Relaxed structures: BeZnO2

In BeZnO2, every Zn atom was replaced by Mg, Ni or Cd. Each began in the structure of BeZnO2, and the atoms and the lattice relaxed within its symmetry.

BeMgO2 (P3m1), relaxed in PBE (Quantum ESPRESSO):
{"group": "P3m1", "cell": {"a": 3.031, "c": 4.851}, "sites": [["Be", "1b", "1/3", "2/3", 0.4865], ["Mg", "1c", "2/3", "1/3", 0.0052], ["O", "1b", "1/3", "2/3", 0.1577], ["O", "1c", "2/3", "1/3", 0.5956]]}

BeCdO2 (P3m1), unstable to distortion according to a learned potential, relaxed in PBE (Quantum ESPRESSO):
{"group": "P3m1", "cell": {"a": 3.091, "c": 5.497}, "sites": [["Be", "1b", "1/3", "2/3", 0.4844], ["Cd", "1c", "2/3", "1/3", 0.9771], ["O", "1b", "1/3", "2/3", 0.201], ["O", "1c", "2/3", "1/3", 0.5825]]}

BeCdO2 (P3m1), held on the lattice of BeZnO2, relaxed in PBE (Quantum ESPRESSO):
{"group": "P3m1", "cell": {"a": 2.967, "c": 5.01}, "sites": [["Be", "1b", "1/3", "2/3", 0.4972], ["Cd", "1c", "2/3", "1/3", 0.9746], ["O", "1b", "1/3", "2/3", 0.2022], ["O", "1c", "2/3", "1/3", 0.571]]}
